Relaxed structures: RbCdYBr5Cl

A uniaxial stress strained RbCdYBr5Cl along [001]. Positive strain is tensile. Indices refer to the conventional cell of the ordered crystal (P1). The atoms and the rest of the lattice relaxed, so that the only stress is the imposed one.

RbCdYBr5Cl (P1), relaxed in r2SCAN:
9
Lattice="-0.3067 -0.0183 7.2369 0.1194 6.1479 -3.6338 -7.5087 -0.0085 0.0078" pbc="T T T"
Rb -7.263 6.135 -3.488
Br -2.11 3.935 -2.249
Cl -5.24 6.134 -0.936
Cd -3.773 4.075 -0.022
Br -2.23 6.131 1.038
Br -2.25 2.205 1.359
Br -5.537 3.824 2.128
Y -3.948 2.019 3.588
Br -5.703 2.315 5.765

RbCdYBr5Cl (P1), -1% uniaxial strain along [001], relaxed in r2SCAN:
9
Lattice="-0.3031 -0.0187 7.2549 0.1168 6.161 -3.6432 -7.4339 -0.0069 0.007" pbc="T T T"
Rb -7.185 6.15 -3.499
Br -2.077 3.937 -2.252
Cl -5.206 6.148 -0.923
Cd -3.736 4.085 -0.022
Br -2.192 6.144 1.029
Br -2.216 2.216 1.364
Br -5.498 3.82 2.127
Y -3.908 2.024 3.598
Br -5.663 2.332 5.773

RbCdYBr5Cl (P1), -1% uniaxial strain along [001], relaxed in PBEsol:
9
Lattice="-0.2936 -0.026 7.1709 0.1061 6.1083 -3.6077 -7.3933 0.0006 -0.001" pbc="T T T"
Rb -7.154 6.105 -3.477
Br -2.062 3.892 -2.227
Cl -5.193 6.094 -0.918
Cd -3.716 4.05 -0.029
Br -2.197 2.207 1.347
Br -5.469 3.779 2.091
Y -3.888 2.003 3.547
Br -2.296 -0.016 4.611
Br -5.636 2.327 5.695

RbCdYBr5Cl (P1), +1% uniaxial strain along [001], relaxed in r2SCAN:
9
Lattice="-0.3106 -0.0187 7.2193 0.1212 6.1359 -3.6253 -7.5841 -0.0089 0.0088" pbc="T T T"
Rb -7.343 6.122 -3.476
Br -2.144 3.933 -2.247
Cl -5.276 6.121 -0.949
Cd -3.811 4.067 -0.022
Br -2.269 6.119 1.046
Br -2.285 2.194 1.353
Br -5.576 3.827 2.128
Y -3.987 2.015 3.579
Br -5.744 2.298 5.757

RbCdYBr5Cl (P1), +1% uniaxial strain along [001], relaxed in PBEsol:
9
Lattice="-0.3018 -0.0264 7.1368 0.1105 6.0824 -3.5909 -7.5427 -0.0008 0.0013" pbc="T T T"
Rb -7.307 6.077 -3.454
Br -2.131 3.892 -2.224
Cl -5.264 6.067 -0.942
Cd -3.79 4.031 -0.029
Br -2.268 2.181 1.334
Br -5.547 3.785 2.092
Y -3.967 1.994 3.529
Br -2.378 -0.017 4.613
Br -5.716 2.292 5.68

RbCdYBr5Cl (P1), +2% uniaxial strain along [001], relaxed in r2SCAN:
9
Lattice="-0.3144 -0.019 7.2018 0.123 6.124 -3.6168 -7.6592 -0.0094 0.0098" pbc="T T T"
Rb -7.421 6.11 -3.465
Br -2.178 3.932 -2.244
Cl -5.312 6.109 -0.961
Cd -3.849 4.058 -0.023
Br -2.308 6.106 1.054
Br -2.321 2.184 1.347
Br -5.616 3.83 2.128
Y -4.027 2.011 3.57
Br -5.785 2.281 5.749

RbCdYBr5Cl (P1), +2% uniaxial strain along [001], relaxed in PBEsol:
9
Lattice="-0.3058 -0.026 7.1193 0.1134 6.0693 -3.5817 -7.6174 -0.0024 0.0024" pbc="T T T"
Rb -7.383 6.062 -3.441
Br -2.165 3.891 -2.222
Cl -5.3 6.053 -0.952
Cd -3.827 4.022 -0.029
Br -2.304 2.168 1.327
Br -5.585 3.788 2.093
Y -4.006 1.989 3.52
Br -2.418 -0.017 4.613
Br -5.756 2.275 5.673

RbCdYBr5Cl (P1), +2% uniaxial strain along [001], other dimensions held, relaxed in r2SCAN:
9
Lattice="-0.3125 -0.0186 7.2364 0.1212 6.1481 -3.6338 -7.6592 -0.0083 0.0078" pbc="T T T"
Rb -7.423 6.135 -3.484
Br -2.183 3.94 -2.253
Cd -3.85 4.076 -0.024
Br -2.31 6.131 1.047
Br -2.325 2.2 1.356
Br -5.611 3.841 2.137
Cl -5.434 -0.013 2.676
Y -4.027 2.019 3.586
Br -5.778 2.296 5.774

RbCdYBr5Cl (P1), +2% uniaxial strain along [001], other dimensions held, relaxed in PBEsol:
9
Lattice="-0.3036 -0.0267 7.1539 0.11 6.0956 -3.5997 -7.6174 0.0004 0" pbc="T T T"
Rb -7.387 6.091 -3.461
Br -2.171 3.9 -2.231
Cl -5.302 6.082 -0.951
Cd -3.829 4.042 -0.031
Br -2.308 2.187 1.337
Br -5.58 3.8 2.1
Y -4.006 1.998 3.535
Br -2.418 -0.016 4.622
Br -5.749 2.291 5.697
